Computed properties of Ga3AlN2SbP (Cm)

Ga3AlN2SbP was derived from Ga3AlN2P2 (Cm; itself made from GaN by substitution) by making a 1 + 1 superlattice of P and Sb (100) planes (on the ordered crystal's own axes).

Method
VASP relaxed the cell in PBEsol, with PBE PAW potentials (N, Al, P, Ga_d, Sb), a 520 eV cutoff, Gaussian smearing of 0.1 eV. A copy was also relaxed with the machine-learned potential MACE-MPA-0.

Computing times, on virtual CPUs of a shared Intel Xeon server
Method | k-points | One run
PBEsol (VASP) | 11×7×11 | 3.4 min on 4 CPUs
MACE-MPA-0 | n/a | under 1 s on 1 CPU
One run is the wall time to compute the 8-atom cell from scratch, at fixed geometry with those k-points, plus any analysis of its bands, orbitals and charges, which differs between methods.

The cell's proportions changed by 27% as it relaxed. The formation energy's elemental references include orthorhombic P. The density of states is a broadened average over interpolated bands, and can be 20% or more from the value at the Fermi level itself.

Structure
data_Ga3AlN2SbP
_symmetry_space_group_name_H-M 'Cm'
_symmetry_Int_Tables_number 8
_cell_length_a 13.184
_cell_length_b 3.405
_cell_length_c 6.393
_cell_angle_alpha 90
_cell_angle_beta 105.88
_cell_angle_gamma 90
loop_
_atom_site_label
_atom_site_fract_x
_atom_site_fract_y
_atom_site_fract_z
N1 0.042 0 0.3752
N2 0.3576 0 0.0684
Al1 0.8079 0 0.0948
Sb1 0.5948 0 0.8791
P1 0.7854 0 0.4617
Ga1 0.1911 0 0.5604
Ga2 0.9662 0 0.6032
Ga3 0.5048 0 0.2073

Properties
Formation energy (eV/atom): PBEsol gives −0.187, MACE-MPA-0 gives −0.207
Volume per atom (Å³): PBEsol gives 17.25, MACE-MPA-0 gives 18.39
Bulk modulus (GPa): MACE-MPA-0 gives 47
Density of states within 0.4 eV of E_F (states/eV per atom): PBEsol gives 0.19

It has no band gap in PBEsol. r2SCAN in the program VASP has no result, as its relaxation didn't settle in 14 steps.

Stability
At 0 K, MACE-MPA-0 finds a vibration that is very soft or unstable.